Relaxed structures: ScBi2FeO6

In ScBi2FeO6, a fraction x of the Bi atoms was replaced by La. Every composition used one cell of 10 atoms with 2 of these sites, and the atoms and the lattice relaxed.

ScBi2FeO6 (R3), spin-polarized, not the ground state, relaxed in PBEsol:
{"group": "R3", "cell": {"a": 5.641, "c": 14.07}, "sites": [["Bi", "3a", 0, 0, 0.5011], ["Bi", "3a", 0, 0, 0.9983], ["Fe", "3a", 0, 0, 0.7771], ["O", "9b", 0.0142, 0.4299, 0.0494], ["O", "9b", 0.0262, 0.5963, 0.5474], ["Sc", "3a", 0, 0, 0.2791]]}

ScLa2FeO6 (R-3), spin-polarized, not the ground state, relaxed in PBEsol (doubtful):
{"group": "R-3", "cell": {"a": 5.661, "c": 13.501}, "sites": [["Fe", "3a", 0, 0, 0], ["La", "6c", 0, 0, 0.247], ["O", "18f", 0.0073, 0.4208, 0.7499], ["Sc", "3b", 0, 0, 0.5]]}
